V2W3MoP6 (P3m1)

This crystal was derived from Ta2W3MoN6 (P3m1; itself made from WN by substitution) by replacing Ta by V, then replacing N by P.

The geometry is from PBE (VASP, 520 eV cutoff) under symmetry constraints. Values from the machine-learned potential SevenNet-l3i5 and r2SCAN (VASP) follow a separate relaxation.

Computing times, on virtual CPUs of a shared server
Method | k-points | One run
PBE (VASP) | 10×10×2 | 2.1 min on 4 CPUs
r2SCAN (VASP) | 10×10×2 | 6 min on 16 CPUs
SevenNet-l3i5 | n/a | under 1 s on 1 CPU
One run is the wall time to compute the 12-atom cell from scratch, at fixed geometry with those k-points, plus any analysis of its bands, orbitals and charges, which differs between methods.

The cell's proportions changed by 28% as it relaxed. A machine-learned potential finds that this structure, once disturbed, distorts and gains at least 450 meV per atom. The density of states is a broadened average over interpolated bands, and can be 20% or more from the value at the Fermi level itself. The formation energy's elemental references include orthorhombic P.

Property | PBE | SevenNet-l3i5 | r2SCAN
Formation energy (eV/atom) | 0.032 | −0.331 | n/a
Volume per atom (Å³) | 16.26 | 15.63 | 16.33
Bulk modulus (GPa) | n/a | 182 | n/a
Density of states within 0.4 eV of E_F (states/eV per atom) | 0.85 | n/a | 0.74

It has no band gap in PBE, and the states at the Fermi level are mainly V d and W d.

At 0 K, SevenNet-l3i5 finds no imaginary vibration in a supercell of 48 atoms. In PBE it is unstable against its elements.

Trigonal, P3m1 (No. 156), with a = 3.070 Å, c = 23.901 Å
P 1b (1/3, 2/3, 0.0184), 1c (2/3, 1/3, 0.1787), 1b (1/3, 2/3, 0.3389), 1c (2/3, 1/3, 0.5089), 1b (1/3, 2/3, 0.6790), 1c (2/3, 1/3, 0.8486)
Mo 1b (1/3, 2/3, 0.7816)
V 1b (1/3, 2/3, 0.1162), 1c (2/3, 1/3, 0.2763)
W 1b (1/3, 2/3, 0.4413), 1c (2/3, 1/3, 0.6114), 1c (2/3, 1/3, 0.9506)